Sr4Pt4InGaSn6 (P1)

Sr4Pt4InGaSn6 was built from Sr2Pt2InSn3 (Cm) by replacing 50% of the In by Ga in an ordered pattern.

How was it computed?
The geometry is from PBEsol (VASP, 450 eV cutoff). Values from the machine-learned potential PET-MAD-S 1.6 follow a separate relaxation.

Computing times, on virtual CPUs of a shared Intel Xeon server
Method | k-points | One run
PBEsol (VASP) | 7×5×5 | 4.4 min on 16 CPUs
r2SCAN (VASP) | 7×5×5 | 8.1 min on 16 CPUs
PET-MAD-S 1.6 | n/a | under 1 s on 1 CPU
One run is the wall time to compute the 16-atom cell from scratch, at fixed geometry with those k-points, plus any analysis of its bands, orbitals and charges, which differs between methods.

The density of states is a broadened average over interpolated bands, and can be 20% or more from the value at the Fermi level itself. The k-mesh alone can make changes of about 3% in the density of states, so its trend here is hardly resolved.

Where are the atoms?
The crystal is triclinic (P1). Its primitive cell in extended XYZ format, in Å:
16
Lattice="-5.7424 2.1988 -0.0143 5.7418 6.5949 0.0146 0.0679 -4.3972 -7.5551" pbc="T T T"
Sr -0.022 8.721 -0.071
Sr -0.012 4.468 -0.073
Sr -1.43 -0.025 -3.772
Sr -1.446 4.421 -3.763
Ga 1.179 6.598 -2.304
In 0.967 2.194 -2.254
Sn -4.79 0.001 -5.308
Sn 1.001 2.2 -5.262
Sn -2.435 -2.205 -6.035
Sn -2.431 2.203 -6.024
Sn 3.261 4.39 -1.511
Sn -2.462 2.206 -1.53
Pt -3.136 -0.004 -7.528
Pt 2.522 6.598 -0.021
Pt 1.688 4.459 -3.755
Pt 1.711 -0.062 -3.757

What does the calculation predict?
Method | Formation energy (eV/atom) | Volume per atom (Å³) | Bulk modulus (GPa) | Density of states within 0.4 eV of E_F (states/eV per atom)
PBEsol | −0.762 | 23.84 | n/a | 0.37
PET-MAD-S 1.6 | −0.800 | 24.79 | 56 | n/a

It has no band gap in PBEsol.

What is known of its stability?
At 0 K, PET-MAD-S 1.6 finds no imaginary vibration in a supercell of 32 atoms.